Relaxed structures: Ir4AlGa3

In Ir4AlGa3, every Al atom was replaced by Si or Zr. Each began in the structure of Ir4AlGa3, and the atoms and the lattice relaxed within its symmetry.

Ir4AlGa3 (Im-3m), relaxed in PBE (VASP):
{"group": "Im-3m", "cell": {"a": 6.095}, "sites": [["Al", "2a", 0, 0, 0], ["Ga", "6b", 0, 0, 0.5], ["Ir", "8c", 0.25, 0.25, 0.25]]}

Ir4AlGa3 (Im-3m), relaxed in LAK (VASP):
{"group": "Im-3m", "cell": {"a": 6.077}, "sites": [["Al", "2a", 0, 0, 0], ["Ga", "6b", 0, 0, 0.5], ["Ir", "8c", 0.25, 0.25, 0.25]]}

Ir4Ga3Si (Im-3m), unstable to distortion according to a learned potential, relaxed in PBE (VASP):
{"group": "Im-3m", "cell": {"a": 6.09}, "sites": [["Ga", "6b", 0, 0, 0.5], ["Ir", "8c", 0.25, 0.25, 0.25], ["Si", "2a", 0, 0, 0]]}

Ir4Ga3Si (Im-3m), unstable to distortion according to a learned potential, relaxed in LAK (VASP):
{"group": "Im-3m", "cell": {"a": 6.074}, "sites": [["Ga", "6b", 0, 0, 0.5], ["Ir", "8c", 0.25, 0.25, 0.25], ["Si", "2a", 0, 0, 0]]}

Ir4ZrGa3 (Im-3m), unstable to distortion according to a learned potential, relaxed in PBE (VASP):
{"group": "Im-3m", "cell": {"a": 6.251}, "sites": [["Ga", "6b", 0, 0, 0.5], ["Ir", "8c", 0.25, 0.25, 0.25], ["Zr", "2a", 0, 0, 0]]}

Ir4ZrGa3 (Im-3m), unstable to distortion according to a learned potential, relaxed in LAK (VASP):
{"group": "Im-3m", "cell": {"a": 6.261}, "sites": [["Ga", "6b", 0, 0, 0.5], ["Ir", "8c", 0.25, 0.25, 0.25], ["Zr", "2a", 0, 0, 0]]}

Ir4ZrGa3 (Im-3m), held on the lattice of Ir4AlGa3, relaxed in PBEsol (Quantum ESPRESSO):
{"group": "Im-3m", "cell": {"a": 6.021}, "sites": [["Ga", "6b", 0, 0, 0.5], ["Ir", "8c", 0.25, 0.25, 0.25], ["Zr", "2a", 0, 0, 0]]}

Ir4ZrGa3 (Im-3m), held on the lattice of Ir4AlGa3, relaxed in PBE (VASP):
{"group": "Im-3m", "cell": {"a": 6.095}, "sites": [["Ga", "6b", 0, 0, 0.5], ["Ir", "8c", 0.25, 0.25, 0.25], ["Zr", "2a", 0, 0, 0]]}

Ir4ZrGa3 (Im-3m), held on the lattice of Ir4AlGa3, relaxed in LAK (VASP):
{"group": "Im-3m", "cell": {"a": 6.076}, "sites": [["Ga", "6b", 0, 0, 0.5], ["Ir", "8c", 0.25, 0.25, 0.25], ["Zr", "2a", 0, 0, 0]]}
